Relaxed structures: CsRb3K2As2

Hydrostatic pressure was applied to CsRb3K2As2. The atoms and the lattice relaxed at each pressure.

CsRb3K2As2 (P3m1), relaxed in BEEF-vdW (VASP):
{"group": "P3m1", "cell": {"a": 6.07, "c": 11.366}, "sites": [["As", "1a", 0, 0, 0.6619], ["As", "1b", "1/3", "2/3", 0.1701], ["Cs", "1a", 0, 0, 0.0002], ["K", "1c", "2/3", "1/3", 0.1742], ["K", "1c", "2/3", "1/3", 0.6595], ["Rb", "1a", 0, 0, 0.3386], ["Rb", "1b", "1/3", "2/3", 0.4947], ["Rb", "1b", "1/3", "2/3", 0.8311]]}

CsRb3K2As2 (P3m1), relaxed in HISS (our DFT code):
{"group": "P3m1", "cell": {"a": 5.908, "c": 11.032}, "sites": [["As", "1a", 0, 0, 0.662], ["As", "1b", "1/3", "2/3", 0.1703], ["Cs", "1a", 0, 0, 0.0018], ["K", "1c", "2/3", "1/3", 0.1728], ["K", "1c", "2/3", "1/3", 0.6597], ["Rb", "1a", 0, 0, 0.3357], ["Rb", "1b", "1/3", "2/3", 0.4975], ["Rb", "1b", "1/3", "2/3", 0.8305]]}

CsRb3K2As2 (P3m1), relaxed in HSE06 (our DFT code):
{"group": "P3m1", "cell": {"a": 5.93, "c": 11.09}, "sites": [["As", "1a", 0, 0, 0.662], ["As", "1b", "1/3", "2/3", 0.1704], ["Cs", "1a", 0, 0, 0.0014], ["K", "1c", "2/3", "1/3", 0.1734], ["K", "1c", "2/3", "1/3", 0.6595], ["Rb", "1a", 0, 0, 0.3364], ["Rb", "1b", "1/3", "2/3", 0.4968], ["Rb", "1b", "1/3", "2/3", 0.8304]]}

CsRb3K2As2 (P3m1), at 1 GPa, relaxed in r2SCAN (our DFT code):
{"group": "P3m1", "cell": {"a": 5.778, "c": 10.792}, "sites": [["As", "1a", 0, 0, 0.6621], ["As", "1b", "1/3", "2/3", 0.171], ["Cs", "1a", 0, 0, 0.0013], ["K", "1c", "2/3", "1/3", 0.1715], ["K", "1c", "2/3", "1/3", 0.6588], ["Rb", "1a", 0, 0, 0.3353], ["Rb", "1b", "1/3", "2/3", 0.4987], ["Rb", "1b", "1/3", "2/3", 0.8315]]}

CsRb3K2As2 (P3m1), at 1 GPa, relaxed in PBEsol (our DFT code):
{"group": "P3m1", "cell": {"a": 5.72, "c": 10.646}, "sites": [["As", "1a", 0, 0, 0.6626], ["As", "1b", "1/3", "2/3", 0.1695], ["Cs", "1a", 0, 0, 0.0007], ["K", "1c", "2/3", "1/3", 0.1712], ["K", "1c", "2/3", "1/3", 0.6605], ["Rb", "1a", 0, 0, 0.3358], ["Rb", "1b", "1/3", "2/3", 0.4976], ["Rb", "1b", "1/3", "2/3", 0.8324]]}

CsRb3K2As2 (P3m1), at 1 GPa, relaxed in BEEF-vdW (VASP):
{"group": "P3m1", "cell": {"a": 5.913, "c": 11.032}, "sites": [["As", "1a", 0, 0, 0.662], ["As", "1b", "1/3", "2/3", 0.1699], ["Cs", "1a", 0, 0, 0.9998], ["K", "1c", "2/3", "1/3", 0.1736], ["K", "1c", "2/3", "1/3", 0.6597], ["Rb", "1a", 0, 0, 0.3375], ["Rb", "1b", "1/3", "2/3", 0.4958], ["Rb", "1b", "1/3", "2/3", 0.832]]}

CsRb3K2As2 (P3m1), at 1 GPa, relaxed in HISS (our DFT code):
{"group": "P3m1", "cell": {"a": 5.784, "c": 10.77}, "sites": [["As", "1a", 0, 0, 0.6621], ["As", "1b", "1/3", "2/3", 0.1704], ["Cs", "1a", 0, 0, 0.0012], ["K", "1c", "2/3", "1/3", 0.1723], ["K", "1c", "2/3", "1/3", 0.6596], ["Rb", "1a", 0, 0, 0.3351], ["Rb", "1b", "1/3", "2/3", 0.4984], ["Rb", "1b", "1/3", "2/3", 0.8313]]}

CsRb3K2As2 (P3m1), at 1 GPa, relaxed in HSE06 (our DFT code):
{"group": "P3m1", "cell": {"a": 5.802, "c": 10.819}, "sites": [["As", "1a", 0, 0, 0.6622], ["As", "1b", "1/3", "2/3", 0.1702], ["Cs", "1a", 0, 0, 0.0008], ["K", "1c", "2/3", "1/3", 0.173], ["K", "1c", "2/3", "1/3", 0.6594], ["Rb", "1a", 0, 0, 0.3358], ["Rb", "1b", "1/3", "2/3", 0.4976], ["Rb", "1b", "1/3", "2/3", 0.8313]]}

CsRb3K2As2 (P3m1), at 2 GPa, relaxed in r2SCAN (our DFT code):
{"group": "P3m1", "cell": {"a": 5.68, "c": 10.599}, "sites": [["As", "1a", 0, 0, 0.6623], ["As", "1b", "1/3", "2/3", 0.1713], ["Cs", "1a", 0, 0, 0.0011], ["K", "1c", "2/3", "1/3", 0.1708], ["K", "1c", "2/3", "1/3", 0.6585], ["Rb", "1a", 0, 0, 0.3351], ["Rb", "1b", "1/3", "2/3", 0.4993], ["Rb", "1b", "1/3", "2/3", 0.8319]]}

CsRb3K2As2 (P3m1), at 2 GPa, relaxed in PBEsol (our DFT code):
{"group": "P3m1", "cell": {"a": 5.62, "c": 10.455}, "sites": [["As", "1a", 0, 0, 0.6627], ["As", "1b", "1/3", "2/3", 0.1697], ["Cs", "1a", 0, 0, 0.0006], ["K", "1c", "2/3", "1/3", 0.1705], ["K", "1c", "2/3", "1/3", 0.6604], ["Rb", "1a", 0, 0, 0.3355], ["Rb", "1b", "1/3", "2/3", 0.4983], ["Rb", "1b", "1/3", "2/3", 0.8326]]}

CsRb3K2As2 (P3m1), at 2 GPa, relaxed in BEEF-vdW (VASP):
{"group": "P3m1", "cell": {"a": 5.793, "c": 10.793}, "sites": [["As", "1a", 0, 0, 0.662], ["As", "1b", "1/3", "2/3", 0.1699], ["Cs", "1a", 0, 0, 0.9997], ["K", "1c", "2/3", "1/3", 0.1732], ["K", "1c", "2/3", "1/3", 0.6598], ["Rb", "1a", 0, 0, 0.3368], ["Rb", "1b", "1/3", "2/3", 0.4966], ["Rb", "1b", "1/3", "2/3", 0.8323]]}

CsRb3K2As2 (P3m1), at 2 GPa, relaxed in HISS (our DFT code):
{"group": "P3m1", "cell": {"a": 5.687, "c": 10.576}, "sites": [["As", "1a", 0, 0, 0.6622], ["As", "1b", "1/3", "2/3", 0.1705], ["Cs", "1a", 0, 0, 0.0009], ["K", "1c", "2/3", "1/3", 0.1719], ["K", "1c", "2/3", "1/3", 0.6594], ["Rb", "1a", 0, 0, 0.3348], ["Rb", "1b", "1/3", "2/3", 0.499], ["Rb", "1b", "1/3", "2/3", 0.8317]]}

CsRb3K2As2 (P3m1), at 2 GPa, relaxed in HSE06 (our DFT code):
{"group": "P3m1", "cell": {"a": 5.702, "c": 10.618}, "sites": [["As", "1a", 0, 0, 0.6622], ["As", "1b", "1/3", "2/3", 0.1703], ["Cs", "1a", 0, 0, 0.0005], ["K", "1c", "2/3", "1/3", 0.1726], ["K", "1c", "2/3", "1/3", 0.6593], ["Rb", "1a", 0, 0, 0.3354], ["Rb", "1b", "1/3", "2/3", 0.4982], ["Rb", "1b", "1/3", "2/3", 0.8317]]}

CsRb3K2As2 (P3m1), at 3 GPa, relaxed in r2SCAN (our DFT code):
{"group": "P3m1", "cell": {"a": 5.6, "c": 10.444}, "sites": [["As", "1a", 0, 0, 0.6625], ["As", "1b", "1/3", "2/3", 0.1715], ["Cs", "1a", 0, 0, 0.0009], ["K", "1c", "2/3", "1/3", 0.1701], ["K", "1c", "2/3", "1/3", 0.6582], ["Rb", "1a", 0, 0, 0.3351], ["Rb", "1b", "1/3", "2/3", 0.4998], ["Rb", "1b", "1/3", "2/3", 0.8321]]}

CsRb3K2As2 (P3m1), at 3 GPa, relaxed in PBEsol (our DFT code):
{"group": "P3m1", "cell": {"a": 5.539, "c": 10.302}, "sites": [["As", "1a", 0, 0, 0.6628], ["As", "1b", "1/3", "2/3", 0.17], ["Cs", "1a", 0, 0, 0.0005], ["K", "1c", "2/3", "1/3", 0.1699], ["K", "1c", "2/3", "1/3", 0.6604], ["Rb", "1a", 0, 0, 0.3354], ["Rb", "1b", "1/3", "2/3", 0.4988], ["Rb", "1b", "1/3", "2/3", 0.8327]]}

CsRb3K2As2 (P3m1), at 3 GPa, relaxed in BEEF-vdW (VASP):
{"group": "P3m1", "cell": {"a": 5.697, "c": 10.605}, "sites": [["As", "1a", 0, 0, 0.6619], ["As", "1b", "1/3", "2/3", 0.1701], ["Cs", "1a", 0, 0, 0.9995], ["K", "1c", "2/3", "1/3", 0.173], ["K", "1c", "2/3", "1/3", 0.6598], ["Rb", "1a", 0, 0, 0.3363], ["Rb", "1b", "1/3", "2/3", 0.4972], ["Rb", "1b", "1/3", "2/3", 0.8325]]}

CsRb3K2As2 (P3m1), at 3 GPa, relaxed in HISS (our DFT code):
{"group": "P3m1", "cell": {"a": 5.607, "c": 10.421}, "sites": [["As", "1a", 0, 0, 0.6623], ["As", "1b", "1/3", "2/3", 0.1707], ["Cs", "1a", 0, 0, 0.0007], ["K", "1c", "2/3", "1/3", 0.1715], ["K", "1c", "2/3", "1/3", 0.6591], ["Rb", "1a", 0, 0, 0.3347], ["Rb", "1b", "1/3", "2/3", 0.4994], ["Rb", "1b", "1/3", "2/3", 0.8319]]}

CsRb3K2As2 (P3m1), at 3 GPa, relaxed in HSE06 (our DFT code):
{"group": "P3m1", "cell": {"a": 5.619, "c": 10.457}, "sites": [["As", "1a", 0, 0, 0.6623], ["As", "1b", "1/3", "2/3", 0.1704], ["Cs", "1a", 0, 0, 0.0003], ["K", "1c", "2/3", "1/3", 0.1722], ["K", "1c", "2/3", "1/3", 0.6592], ["Rb", "1a", 0, 0, 0.3353], ["Rb", "1b", "1/3", "2/3", 0.4987], ["Rb", "1b", "1/3", "2/3", 0.8319]]}
